Relaxed structures: MnFe2Ni3

Biaxial strain was applied to MnFe2Ni3 in the (100) plane. Positive strain is tensile. Indices refer to the conventional cell of the ordered crystal (C2/m). On the tetragonal axes of the simpler crystal in which Mn and Fe aren't told apart, (100) is of the type {111}. The atoms and the rest of the lattice relaxed, so that the only stress is the imposed one.

MnFe2Ni3 (C2/m), -0.5% biaxial strain in the (100) plane, spin-polarized, relaxed in PBEsol:
{"group": "C2/m", "cell": {"a": 10.541, "b": 3.48, "c": 7.843, "beta": 116.24}, "sites": [["Fe", "4i", 0.0869, 0.5, 0.7499], ["Fe", "4i", 0.2461, 0, 0.7486], ["Mn", "4i", 0.0829, 0, 0.2487], ["Ni", "2b", 0, 0.5, 0], ["Ni", "2c", 0, 0, 0.5], ["Ni", "4i", 0.1657, 0.5, 0.4978], ["Ni", "4i", 0.1675, 0, 0.0001]]}

MnFe2Ni3 (C2/m), -1% biaxial strain in the (100) plane, spin-polarized, relaxed in PBEsol:
{"group": "C2/m", "cell": {"a": 10.586, "b": 3.463, "c": 7.804, "beta": 116.17}, "sites": [["Fe", "4i", 0.0868, 0.5, 0.75], ["Fe", "4i", 0.2462, 0, 0.7485], ["Mn", "4i", 0.0829, 0, 0.2487], ["Ni", "2b", 0, 0.5, 0], ["Ni", "2c", 0, 0, 0.5], ["Ni", "4i", 0.1658, 0.5, 0.4979], ["Ni", "4i", 0.1675, 0, 0.0003]]}

MnFe2Ni3 (C2/m), -1.5% biaxial strain in the (100) plane, spin-polarized, relaxed in PBEsol:
{"group": "C2/m", "cell": {"a": 10.628, "b": 3.445, "c": 7.764, "beta": 116.08}, "sites": [["Fe", "4i", 0.0867, 0.5, 0.7501], ["Fe", "4i", 0.2464, 0, 0.7485], ["Mn", "4i", 0.0829, 0, 0.2488], ["Ni", "2b", 0, 0.5, 0], ["Ni", "2c", 0, 0, 0.5], ["Ni", "4i", 0.1658, 0.5, 0.498], ["Ni", "4i", 0.1675, 0, 0.0004]]}

MnFe2Ni3 (C2/m), -1.5% biaxial strain in the (100) plane, other dimensions held, spin-polarized, relaxed in PBEsol:
{"group": "C2/m", "cell": {"a": 10.467, "b": 3.445, "c": 7.764, "beta": 115.96}, "sites": [["Fe", "4i", 0.0858, 0.5, 0.75], ["Fe", "4i", 0.2474, 0, 0.7489], ["Mn", "4i", 0.083, 0, 0.2491], ["Ni", "2b", 0, 0.5, 0], ["Ni", "2c", 0, 0, 0.5], ["Ni", "4i", 0.1661, 0.5, 0.4986], ["Ni", "4i", 0.1673, 0, 0.0002]]}
